Relaxed structures: MgCdTe2

One point defect at a time was put into MgCdTe2: Mg vacancy; Cd vacancy; Te vacancy (next to 3 Cd and 1 Mg). The perfect cell has 36 atoms. Its lattice was held, and the atoms relaxed.

MgCdTe2 (P3m1), relaxed in r2SCAN (VASP):
{"group": "P3m1", "cell": {"a": 4.604, "c": 7.518}, "sites": [["Cd", "1b", "1/3", "2/3", 0.4978], ["Mg", "1a", 0, 0, 0.0027], ["Te", "1a", 0, 0, 0.6297], ["Te", "1b", "1/3", "2/3", 0.1197]]}

A neutral Mg vacancy in MgCdTe2 (P3m1), 36-atom cell, spin-polarized, relaxed in r2SCAN (VASP):
{"group": "R3m", "cell": {"a": 13.812, "c": 22.555}, "sites": [["Cd", "9b", 0.2128, 0.1064, 0.166], ["Cd", "9b", 0.2213, 0.1106, 0.8376], ["Cd", "9b", 0.2217, 0.4434, 0.1674], ["Mg", "3a", 0, 0, 0.3326], ["Mg", "3a", 0, 0, 0.6655], ["Mg", "18c", 0.0026, 0.3357, 0.6655], ["Te", "3a", 0, 0, 0.112], ["Te", "3a", 0, 0, 0.4571], ["Te", "3a", 0, 0, 0.7901], ["Te", "9b", 0.2162, 0.1081, 0.962], ["Te", "9b", 0.2213, 0.1106, 0.2926], ["Te", "9b", 0.222, 0.4441, 0.2935], ["Te", "18c", 0.0004, 0.3346, 0.4573]]}

A neutral Cd vacancy in MgCdTe2 (P3m1), 36-atom cell, spin-polarized, relaxed in r2SCAN (VASP):
{"group": "R3m", "cell": {"a": 13.812, "c": 22.555}, "sites": [["Cd", "3a", 0, 0, 0.3891], ["Cd", "3a", 0, 0, 0.7242], ["Cd", "18c", 0.0017, 0.3299, 0.0559], ["Mg", "9b", 0.1088, 0.2176, 0.2191], ["Mg", "9b", 0.111, 0.222, 0.8902], ["Mg", "9b", 0.111, 0.5555, 0.2213], ["Te", "3a", 0, 0, 0.1768], ["Te", "3a", 0, 0, 0.5153], ["Te", "3a", 0, 0, 0.8495], ["Te", "9b", 0.105, 0.2099, 0.0148], ["Te", "9b", 0.1108, 0.5554, 0.0117], ["Te", "9b", 0.1111, 0.5555, 0.3459], ["Te", "18c", 0.0001, 0.3331, 0.8491]]}

A neutral Cd vacancy in MgCdTe2 (P3m1), 36-atom cell, spin-polarized, relaxed in PBEsol (VASP) (doubtful):
{"group": "R3m", "cell": {"a": 13.727, "c": 22.389}, "sites": [["Cd", "3a", 0, 0, 0.3888], ["Cd", "3a", 0, 0, 0.7243], ["Cd", "18c", 0.0031, 0.3291, 0.0554], ["Mg", "9b", 0.1064, 0.2128, 0.2191], ["Mg", "9b", 0.1106, 0.5553, 0.5582], ["Mg", "9b", 0.1107, 0.5553, 0.2211], ["Te", "3a", 0, 0, 0.1699], ["Te", "3a", 0, 0, 0.5148], ["Te", "3a", 0, 0, 0.8494], ["Te", "9b", 0.1014, 0.2027, 0.0167], ["Te", "9b", 0.1105, 0.5553, 0.3467], ["Te", "9b", 0.1105, 0.5553, 0.0125], ["Te", "18c", 0.001, 0.3341, 0.8485]]}

A neutral Te vacancy (next to 3 Cd and 1 Mg) in MgCdTe2 (P3m1), 36-atom cell, relaxed in r2SCAN (VASP):
{"group": "R3m", "cell": {"a": 13.812, "c": 22.555}, "sites": [["Cd", "9b", 0.1575, 0.0788, 0.1669], ["Cd", "9b", 0.2138, 0.4276, 0.4976], ["Cd", "9b", 0.22, 0.4399, 0.1702], ["Mg", "3a", 0, 0, 0.3413], ["Mg", "3a", 0, 0, 0.6709], ["Mg", "3a", 0, 0, 0.935], ["Mg", "18c", 0.0051, 0.3354, 0.0012], ["Te", "3a", 0, 0, 0.4648], ["Te", "3a", 0, 0, 0.7996], ["Te", "9b", 0.2153, 0.1077, 0.2928], ["Te", "9b", 0.2197, 0.4393, 0.6249], ["Te", "9b", 0.2219, 0.4438, 0.2983], ["Te", "18c", 0.017, 0.3481, 0.7925]]}

A neutral Te vacancy (next to 3 Cd and 1 Mg) in MgCdTe2 (P3m1), 36-atom cell, relaxed in PBEsol (VASP):
{"group": "R3m", "cell": {"a": 13.727, "c": 22.389}, "sites": [["Cd", "9b", 0.1565, 0.0782, 0.1665], ["Cd", "9b", 0.2143, 0.4286, 0.4977], ["Cd", "9b", 0.2197, 0.4394, 0.17], ["Mg", "3a", 0, 0, 0.342], ["Mg", "3a", 0, 0, 0.6701], ["Mg", "3a", 0, 0, 0.9352], ["Mg", "18c", 0.0058, 0.336, 0.0015], ["Te", "3a", 0, 0, 0.466], ["Te", "3a", 0, 0, 0.7993], ["Te", "9b", 0.2145, 0.1073, 0.2918], ["Te", "9b", 0.2191, 0.4383, 0.6247], ["Te", "9b", 0.2217, 0.4434, 0.2976], ["Te", "18c", 0.0179, 0.3484, 0.7933]]}
